Relaxed structures: BaSrMg4Ag6

Biaxial strain was applied to BaSrMg4Ag6 in the (10-10) plane. Positive strain is tensile. The atoms and the rest of the lattice relaxed, so that the only stress is the imposed one.

BaSrMg4Ag6 (P6/mmm), +1.5% biaxial strain in the (10-10) plane, relaxed in r2SCAN:
{"group": "Cmmm", "cell": {"a": 6.127, "b": 10.349, "c": 9.016}, "sites": [["Ag", "4l", 0, 0.5, 0.2519], ["Ag", "8m", 0.25, 0.25, 0.2524], ["Ba", "2a", 0, 0, 0], ["Mg", "4i", 0, 0.3346, 0], ["Mg", "4j", 0, 0.3348, 0.5], ["Sr", "2d", 0, 0, 0.5]]}

BaSrMg4Ag6 (P6/mmm), +1.5% biaxial strain in the (10-10) plane, relaxed in PBEsol:
{"group": "Cmmm", "cell": {"a": 6.051, "b": 10.219, "c": 8.943}, "sites": [["Ag", "4l", 0, 0.5, 0.2518], ["Ag", "8m", 0.25, 0.25, 0.2523], ["Ba", "2a", 0, 0, 0], ["Mg", "4i", 0, 0.3344, 0], ["Mg", "4j", 0, 0.3345, 0.5], ["Sr", "2d", 0, 0, 0.5]]}

BaSrMg4Ag6 (P6/mmm), +3% biaxial strain in the (10-10) plane, relaxed in r2SCAN:
{"group": "Cmmm", "cell": {"a": 6.218, "b": 10.247, "c": 9.149}, "sites": [["Ag", "4l", 0, 0.5, 0.2516], ["Ag", "8m", 0.25, 0.25, 0.2527], ["Ba", "2a", 0, 0, 0], ["Mg", "4i", 0, 0.3361, 0], ["Mg", "4j", 0, 0.3363, 0.5], ["Sr", "2d", 0, 0, 0.5]]}

BaSrMg4Ag6 (P6/mmm), +3% biaxial strain in the (10-10) plane, relaxed in PBEsol:
{"group": "Cmmm", "cell": {"a": 6.141, "b": 10.114, "c": 9.075}, "sites": [["Ag", "4l", 0, 0.5, 0.2516], ["Ag", "8m", 0.25, 0.25, 0.2526], ["Ba", "2a", 0, 0, 0], ["Mg", "4i", 0, 0.3357, 0], ["Mg", "4j", 0, 0.3358, 0.5], ["Sr", "2d", 0, 0, 0.5]]}

BaSrMg4Ag6 (P6/mmm), +4.5% biaxial strain in the (10-10) plane, relaxed in r2SCAN:
{"group": "Cmmm", "cell": {"a": 6.308, "b": 10.137, "c": 9.282}, "sites": [["Ag", "4l", 0, 0.5, 0.2514], ["Ag", "8m", 0.25, 0.25, 0.2529], ["Ba", "2a", 0, 0, 0], ["Mg", "4i", 0, 0.3377, 0], ["Mg", "4j", 0, 0.338, 0.5], ["Sr", "2d", 0, 0, 0.5]]}

BaSrMg4Ag6 (P6/mmm), +4.5% biaxial strain in the (10-10) plane, relaxed in PBEsol:
{"group": "Cmmm", "cell": {"a": 6.23, "b": 10.005, "c": 9.207}, "sites": [["Ag", "4l", 0, 0.5, 0.2514], ["Ag", "8m", 0.25, 0.25, 0.2527], ["Ba", "2a", 0, 0, 0], ["Mg", "4i", 0, 0.3371, 0], ["Mg", "4j", 0, 0.3373, 0.5], ["Sr", "2d", 0, 0, 0.5]]}

BaSrMg4Ag6 (P6/mmm), +4.5% biaxial strain in the (10-10) plane, other dimensions held, relaxed in r2SCAN:
{"group": "Cmmm", "cell": {"a": 6.308, "b": 10.456, "c": 9.282}, "sites": [["Ag", "4l", 0, 0.5, 0.2517], ["Ag", "8m", 0.25, 0.25, 0.2526], ["Ba", "2a", 0, 0, 0], ["Mg", "4i", 0, 0.3362, 0], ["Mg", "4j", 0, 0.3363, 0.5], ["Sr", "2d", 0, 0, 0.5]]}

BaSrMg4Ag6 (P6/mmm), +4.5% biaxial strain in the (10-10) plane, other dimensions held, relaxed in PBEsol:
{"group": "Cmmm", "cell": {"a": 6.23, "b": 10.326, "c": 9.207}, "sites": [["Ag", "4l", 0, 0.5, 0.2517], ["Ag", "8m", 0.25, 0.25, 0.2525], ["Ba", "2a", 0, 0, 0], ["Mg", "4i", 0, 0.3358, 0], ["Mg", "4j", 0, 0.3358, 0.5], ["Sr", "2d", 0, 0, 0.5]]}
